Computed properties of TiCu2 (Fd-3m)

This crystal was derived from TiCu2 (P6/mmm) by relaxing it anew from a structure of space group Fd-3m.

The geometry is from r2SCAN (our DFT code, 500 eV cutoff) under symmetry constraints. Single-point runs followed with the hybrid HSE06 (our DFT code).

Computing times, on virtual CPUs of a shared AMD EPYC server
Method | k-points | One run
r2SCAN (our DFT code) | 9×9×9 | 59 s on 1 CPU
r2SCAN (our DFT code, second run) | 9×9×9 | 59 s on 1 CPU
HSE06 (our DFT code) | 7×7×7 | 53 s on 8 CPUs
HSEsol (our DFT code) | 7×7×7 | 60 s on 8 CPUs
One run is the wall time to compute the 6-atom cell from scratch, at fixed geometry with those k-points, plus any analysis of its bands, orbitals and charges, which differs between methods.

r2SCAN tends to overstate a metal's moments. The plasma energy is the unscreened one, from the bands' slopes on the Fermi surface, which was sampled on a fine grid of its own, and not on the k-mesh. It is not the plasmon's energy, which is shifted by transitions between bands. Among metals that have been measured, Drude fits to optical data mostly come within 10% of such values for simple and noble metals. They are up to about 40% lower for transition metals and their compounds, and lower still for strongly correlated ones. HSE06 tends to make a metal's bands too wide and its moments too large, so a GGA is often nearer to measurement. Bulk TiCu2 (Fd-3m) was computed with parallel spins. At its relaxed geometry under PBEsol, one antiparallel start ends about 55 meV per magnetic atom higher, and no other order was tried.

Property | Method and value
Formation energy (eV/atom) | r2SCAN gives −0.085
Spin moment per atom (μB) | r2SCAN gives 0.65, HSE06 gives 0.80
Volume per atom (Å³) | r2SCAN gives 13.49
Drude plasma energy (mean over directions), in eV | r2SCAN gives 4.07

It has no band gap in r2SCAN. It has none in HSE06 or HSEsol either. SOGGA11 in the program VASP disagrees on the volume per atom, giving 14.89 Å³.

At 0 K, PBEsol in our DFT code finds no imaginary vibration at the zone centre. In r2SCAN another structure, of space group Cmcm, lies 31 meV/atom lower.

{"space_group": "Fd-3m (No. 227, origin choice 1)", "abc_angstrom": [6.867, 6.867, 6.867], "angles": [90, 90, 90], "sites": [["Ti", "8a", 0, 0, 0], ["Cu", "16d", 0.125, 0.125, 0.625]]}